Ti2FePd9 (P4/mmm)

Ti2FePd9 was derived from Zr2FeNi9 (P4/mmm) by replacing Zr by Ti, then replacing Ni by Pd.

How was it computed?
We optimised the atoms and lattice with plane-wave PBEsol, keeping the symmetry. For comparison we relaxed it with the hybrid HSE06 and the machine-learned potential PET-OMat-S.

Computing times, on virtual CPUs of a shared AMD EPYC server
Method | k-points | One run
PBEsol | 8×8×3 | 91 s on 1 CPU
r2SCAN | 8×8×3 | 94 s on 1 CPU
HSE06 | 8×8×3 | 82 s on 16 CPUs
PET-OMat-S | n/a | under 1 s on 1 CPU
One run is the wall time to compute the 12-atom cell from scratch, at fixed geometry with those k-points, plus any analysis of its bands, orbitals and charges, which differs between methods.

HSE06 tends to make a metal's bands too wide and its moments too large, so a GGA is often nearer to measurement. The density of states is a broadened average over interpolated bands, and can be 20% or more from the value at the Fermi level itself. Bulk Ti2FePd9 was computed with parallel spins. At its relaxed geometry under PBEsol, the lower of two antiparallel starts ends within 15 meV per magnetic atom, so the true order is left open.

Where are the atoms?
data_Ti2FePd9
_symmetry_space_group_name_H-M 'P4/mmm'
_symmetry_Int_Tables_number 123
_cell_length_a 3.857
_cell_length_b 3.857
_cell_length_c 11.56
_cell_angle_alpha 90
_cell_angle_beta 90
_cell_angle_gamma 90
loop_
_atom_site_label
_atom_site_fract_x
_atom_site_fract_y
_atom_site_fract_z
Fe1 0 0 0
Pd1 0.5 0.5 0
Pd2 0 0.5 0.5
Pd3 0.5 0.5 0.3336
Pd4 0 0.5 0.1666
Ti1 0 0 0.3292

What does the calculation predict?
Property | PBEsol | HSE06 | PET-OMat-S
Formation energy (eV/atom) | −0.488 | −0.653 | −0.473
Spin moment per atom (μB) | 0.37 | 0.39 | n/a
Volume per atom (Å³) | 14.33 | 14.64 | 14.96
Bulk modulus (GPa) | 204 | n/a | 170
Density of states within 0.4 eV of E_F (states/eV per atom) | 0.62 | 0.22 | n/a
Shear modulus (GPa) | 91 | n/a | 78

It has no band gap in PBEsol, and the states at the Fermi level are mainly Pd d and Fe d. It has none in HSE06 either. The force field EAM disagrees on the shear modulus, giving 40 GPa.

What is known of its stability?
At 0 K, PBEsol finds no imaginary vibration at the zone centre.